Ge6Si3C (Cm)

Ge6Si3C was built from Ge3Si2 (Cm; itself made from Ge by substitution) by replacing 25% of the Si by C in an ordered pattern.

Method
GPAW relaxed the cell in LDA, with GPAW's LDA PAW data sets, plane waves to 500 eV, Gaussian smearing of 0.1 eV. A copy was also relaxed with the machine-learned potential PET-OMat-S.

Computing times, on virtual CPUs of a shared server
Method | k-points | One run
LDA (GPAW) | 8×6×8 | 4.1 min on 8 CPUs
PET-OMat-S | n/a | under 1 s on 1 CPU
One run is the wall time to compute the 10-atom cell from scratch, at fixed geometry with those k-points, plus any analysis of its bands, orbitals and charges, which differs between methods.

The formation energy's elemental references include diamond-cubic C.

Structure
data_Ge6Si3C
_symmetry_space_group_name_H-M 'Cm'
_symmetry_Int_Tables_number 8
_cell_length_a 19.679
_cell_length_b 3.772
_cell_length_c 5.331
_cell_angle_alpha 90
_cell_angle_beta 105.63
_cell_angle_gamma 90
loop_
_atom_site_label
_atom_site_fract_x
_atom_site_fract_y
_atom_site_fract_z
C1 0.9998 0 0.9884
Si1 0.4051 0 0.3999
Si2 0.2995 0 0.0732
Si3 0.1949 0 0.1966
Ge1 0.4975 0 0.1838
Ge2 0.9161 0 0.6779
Ge3 0.8079 0 0.8191
Ge4 0.7014 0 0.4655
Ge5 0.592 0 0.5869
Ge6 0.0858 0 0.8588

Properties
Formation energy (eV/atom): LDA gives 0.214, PET-OMat-S gives 0.208
Volume per atom (Å³): LDA gives 19.05, PET-OMat-S gives 20.01
Bulk modulus (GPa): PET-OMat-S gives 77

It has no band gap in LDA.

Stability
At 0 K, PET-OMat-S finds no imaginary vibration in a supercell of 80 atoms. In LDA it is unstable against its elements.